Relaxed structures: Mg3Cd2Zn3O8

In Mg3Cd2Zn3O8 at 12 GPa, every O atom was replaced by S or Se. Each began in the structure of Mg3Cd2Zn3O8, and the atoms and the lattice relaxed at 12 GPa within its symmetry.

Mg3Cd2Zn3O8 (Cm), at 12 GPa, relaxed in PBEsol (VASP):
{"group": "Cm", "cell": {"a": 21.87, "b": 3.227, "c": 5.564, "beta": 104.73}, "sites": [["Cd", "2a", 0.3788, 0.5, 0.8762], ["Cd", "2a", 0.3797, 0, 0.3808], ["Mg", "2a", 0.1239, 0.5, 0.6228], ["Mg", "2a", 0.1242, 0, 0.1249], ["Mg", "2a", 0.2434, 0.5, 0.079], ["O", "2a", 0.0985, 0, 0.4322], ["O", "2a", 0.0993, 0.5, 0.9333], ["O", "2a", 0.2146, 0.5, 0.7176], ["O", "2a", 0.2147, 0, 0.2109], ["O", "2a", 0.3312, 0, 0.6645], ["O", "2a", 0.3332, 0.5, 0.167], ["O", "2a", 0.4806, 0.5, 0.9797], ["O", "2a", 0.4812, 0, 0.4815], ["Zn", "2a", 0.0076, 0, 0.3409], ["Zn", "2a", 0.0083, 0.5, 0.8428], ["Zn", "2a", 0.2408, 0, 0.5727]]}

Mg3Cd2Zn3S8 (Cm), at 12 GPa, relaxed in PBEsol (VASP):
{"group": "Cm", "cell": {"a": 25.773, "b": 3.743, "c": 6.517, "beta": 104.6}, "sites": [["Cd", "2a", 0.3793, 0, 0.3814], ["Cd", "2a", 0.3804, 0.5, 0.8729], ["Mg", "2a", 0.1239, 0, 0.1255], ["Mg", "2a", 0.1256, 0.5, 0.62], ["Mg", "2a", 0.2475, 0.5, 0.086], ["S", "2a", 0.0912, 0, 0.4243], ["S", "2a", 0.0936, 0.5, 0.9218], ["S", "2a", 0.217, 0, 0.2325], ["S", "2a", 0.219, 0.5, 0.7154], ["S", "2a", 0.3367, 0, 0.6692], ["S", "2a", 0.3402, 0.5, 0.1677], ["S", "2a", 0.4758, 0, 0.4776], ["S", "2a", 0.4767, 0.5, 0.9754], ["Zn", "2a", 0.0016, 0, 0.335], ["Zn", "2a", 0.004, 0.5, 0.8359], ["Zn", "2a", 0.2474, 0, 0.5861]]}

Mg3Cd2Zn3Se8 (Cm), at 12 GPa, relaxed in PBEsol (VASP):
{"group": "Cm", "cell": {"a": 26.96, "b": 3.896, "c": 6.78, "beta": 104.52}, "sites": [["Cd", "2a", 0.3785, 0, 0.3822], ["Cd", "2a", 0.3814, 0.5, 0.8709], ["Mg", "2a", 0.124, 0, 0.1271], ["Mg", "2a", 0.126, 0.5, 0.6187], ["Mg", "2a", 0.2486, 0.5, 0.0875], ["Se", "2a", 0.0901, 0, 0.4243], ["Se", "2a", 0.0938, 0.5, 0.9212], ["Se", "2a", 0.217, 0, 0.2311], ["Se", "2a", 0.2191, 0.5, 0.7165], ["Se", "2a", 0.3368, 0, 0.6715], ["Se", "2a", 0.3411, 0.5, 0.1657], ["Se", "2a", 0.4744, 0, 0.4776], ["Se", "2a", 0.4768, 0.5, 0.9751], ["Zn", "2a", 0.0004, 0, 0.3353], ["Zn", "2a", 0.0044, 0.5, 0.8361], ["Zn", "2a", 0.2475, 0, 0.5857]]}
